Relaxed structures: BeZn3Te4

In BeZn3Te4, every Zn atom was replaced by Mg, Mn, Cd or Hg. Each began in the structure of BeZn3Te4, and the atoms and the lattice relaxed within its symmetry.

BeZn3Te4 (P-4m2), relaxed in r2SCAN (VASP):
{"group": "P-4m2", "cell": {"a": 4.234, "c": 12.071}, "sites": [["Be", "1b", 0.5, 0.5, 0], ["Te", "2g", 0, 0.5, 0.3705], ["Te", "2g", 0, 0.5, 0.8892], ["Zn", "1c", 0.5, 0.5, 0.5], ["Zn", "2e", 0, 0, 0.2412]]}

BeZn3Te4 (P-4m2), relaxed in PBEsol (VASP):
{"group": "P-4m2", "cell": {"a": 4.204, "c": 11.971}, "sites": [["Be", "1b", 0.5, 0.5, 0], ["Te", "2g", 0, 0.5, 0.3703], ["Te", "2g", 0, 0.5, 0.8898], ["Zn", "1c", 0.5, 0.5, 0.5], ["Zn", "2e", 0, 0, 0.2408]]}

BeMg3Te4 (P-4m2), relaxed in PBEsol (VASP):
{"group": "P-4m2", "cell": {"a": 4.346, "c": 12.833}, "sites": [["Be", "1b", 0.5, 0.5, 0], ["Mg", "1c", 0.5, 0.5, 0.5], ["Mg", "2e", 0, 0, 0.2342], ["Te", "2g", 0, 0.5, 0.3671], ["Te", "2g", 0, 0.5, 0.9002]]}

BeMn3Te4 (P-4m2), spin-polarized, not the ground state, relaxed in PBEsol (VASP):
{"group": "P-4m2", "cell": {"a": 4.221, "c": 12.597}, "sites": [["Be", "1b", 0.5, 0.5, 0], ["Mn", "1c", 0.5, 0.5, 0.5], ["Mn", "2e", 0, 0, 0.2368], ["Te", "2g", 0, 0.5, 0.3683], ["Te", "2g", 0, 0.5, 0.895]]}

BeCd3Te4 (P-4m2), relaxed in r2SCAN (VASP):
{"group": "P-4m2", "cell": {"a": 4.436, "c": 12.96}, "sites": [["Be", "1b", 0.5, 0.5, 0], ["Cd", "1c", 0.5, 0.5, 0.5], ["Cd", "2e", 0, 0, 0.2324], ["Te", "2g", 0, 0.5, 0.3662], ["Te", "2g", 0, 0.5, 0.9026]]}

BeCd3Te4 (P-4m2), relaxed in PBEsol (VASP):
{"group": "P-4m2", "cell": {"a": 4.396, "c": 12.811}, "sites": [["Be", "1b", 0.5, 0.5, 0], ["Cd", "1c", 0.5, 0.5, 0.5], ["Cd", "2e", 0, 0, 0.2322], ["Te", "2g", 0, 0.5, 0.366], ["Te", "2g", 0, 0.5, 0.9031]]}

BeHg3Te4 (P-4m2), relaxed in PBEsol (VASP):
{"group": "P-4m2", "cell": {"a": 4.404, "c": 12.831}, "sites": [["Be", "1b", 0.5, 0.5, 0], ["Hg", "1c", 0.5, 0.5, 0.5], ["Hg", "2e", 0, 0, 0.2312], ["Te", "2g", 0, 0.5, 0.3655], ["Te", "2g", 0, 0.5, 0.9045]]}

BeMn3Te4 (P-4m2), held on the lattice of BeZn3Te4, spin-polarized, relaxed in r2SCAN (VASP):
{"group": "P-4m2", "cell": {"a": 4.236, "c": 12.062}, "sites": [["Be", "1b", 0.5, 0.5, 0], ["Mn", "1c", 0.5, 0.5, 0.5], ["Mn", "2e", 0, 0, 0.2349], ["Te", "2g", 0, 0.5, 0.3672], ["Te", "2g", 0, 0.5, 0.8974]]}

BeMn3Te4 (P-4m2), held on the lattice of BeZn3Te4, spin-polarized, relaxed in PBEsol (VASP):
{"group": "P-4m2", "cell": {"a": 4.207, "c": 11.958}, "sites": [["Be", "1b", 0.5, 0.5, 0], ["Mn", "1c", 0.5, 0.5, 0.5], ["Mn", "2e", 0, 0, 0.2377], ["Te", "2g", 0, 0.5, 0.3689], ["Te", "2g", 0, 0.5, 0.8944]]}
